Tetragonal Mg2Ir5NiC2 from first principles

The starting structure is that of Mg2Ir5CoB2 (P4/mbm), with Co replaced by Ni, and B replaced by C.

VASP relaxed the atoms and the lattice in PBE, with PBE PAW potentials (C, Mg, Ni_pv, Ir), a 520 eV cutoff, Gaussian smearing of 0.1 eV and 3×3×9 k-points along the computed cell's own vectors. The spins are collinear and spin–orbit coupling is left out, so no moment has an orbital part. An atom's moment is the part within a sphere round it, so the atoms' moments needn't add up to the cell's.

Computing times, on virtual CPUs of a shared server
Method | k-points | Work | Runs | Total CPU time
PBE (VASP) | 3×3×9 | 1 cell of 20 atoms, relaxed | 3 | 74 min
A total includes any relaxation, mostly from another method's geometry, and further runs for band edges, spin states, other properties or references, whose cells and meshes can differ.

A machine-learned potential finds that the relaxed structure, once disturbed, distorts and gains about 36 meV per atom or more. The PBE formation energy is against the pure elements, each relaxed by the same method, and has no fitted corrections. In a test on known compounds, such values lay typically 0.05 eV per atom from measured enthalpies, and over 0.18 in one case of ten.

Net spin moment of the 20-atom cell: PBE gives 0.00 μB
Formation energy: PBE gives 0.067 eV/atom
Volume: PBE gives 12.73 Å³ per atom

In PBE the state given has no atom with a moment of 0.1 μB or more, and no gap or one of under 0.1 eV. Its spins started with sizes of 1.5 μB on Ni. The crystal was first relaxed from a start with parallel spins, and one other pattern of signs was then tried at that geometry. That ended with much the same moments as the first. An order that wasn't tried may lie lower. The relaxation kept the symmetry of the atoms and their starting spins. Any distortions of under 0.02 Å were then averaged out.

As the formation energy is positive, the crystal is unstable against its elements in this method.

The crystal is tetragonal, P4/mbm (No. 127), with a = 9.435 Å, c = 2.859 Å. These and the sites are of the conventional cell, and the computed one has 20 atoms.

Element | Site | Position | Spin moment in PBE (μB)
C | 4g | 0.1283, 0.3717, 0 | 0.00
Mg | 4g | 0.3203, 0.1797, 0 | 0.00
Ni | 2a | 0, 0, 0 | 0.00
Ir | 2c | 0, 1/2, 1/2 | 0.00
Ir | 8j | 0.0685, 0.2179, 1/2 | 0.00